La6TaO12 (R-3)

This crystal was derived from Y6TaO12 (R-3) by replacing Y by Gd, then replacing Gd by La.

How was it computed?
Structure relaxed by PBEsol in the program VASP. Relaxed separately: the machine-learned potential SevenNet-l3i5 and r2SCAN (VASP).

Computing times, on virtual CPUs of a shared Intel Xeon server
Method | k-points | One run
PBEsol (VASP) | 5×5×5 | 2.6 min on 16 CPUs
TM (VASP) | 5×5×5 | 5.9 min on 6 CPUs
r2SCAN (VASP) | 5×5×5 | 5 min on 16 CPUs
SevenNet-l3i5 | n/a | 1.4 s on 1 CPU
One run is the wall time to compute the 19-atom cell from scratch, at fixed geometry with those k-points, plus any analysis of its bands, orbitals and charges, which differs between methods.

The density of states is a broadened average over interpolated bands, and can be 20% or more from the value at the Fermi level itself.

Where are the atoms?
The crystal is trigonal (R-3). Its primitive cell in POSCAR format:
La6TaO12
1.0
5.1208 2.9565 3.2795
-5.1208 2.9565 3.2795
0 -5.913 3.2795
O La Ta
12 6 1
Direct
0.5558 0.8229 0.4067
0.4442 0.1771 0.5933
0.8229 0.4067 0.5558
0.1771 0.5933 0.4442
0.4067 0.5558 0.8229
0.5933 0.4442 0.1771
0.066 0.2919 0.9628
0.934 0.7081 0.0372
0.2919 0.9628 0.066
0.7081 0.0372 0.934
0.9628 0.066 0.2919
0.0372 0.934 0.7081
0.2956 0.6073 0.1395
0.7044 0.3927 0.8605
0.6073 0.1395 0.2956
0.3927 0.8605 0.7044
0.1395 0.2956 0.6073
0.8605 0.7044 0.3927
0 0 0

What is known of its stability?
At 0 K, SevenNet-l3i5 finds no imaginary vibration at the zone centre.

What does the calculation predict?
Property | Method and value
Formation energy (eV/atom) | PBEsol gives −3.372, SevenNet-l3i5 gives −3.322, r2SCAN gives −3.593
Volume per atom (Å³) | PBEsol gives 15.68, SevenNet-l3i5 gives 16.26, r2SCAN gives 16.05
Bulk modulus (GPa) | SevenNet-l3i5 gives 119
Density of states within 0.4 eV of E_F (states/eV per atom) | PBEsol gives 0.84, r2SCAN gives 0.86

It has no band gap in PBEsol, and the states at the Fermi level are mainly O p.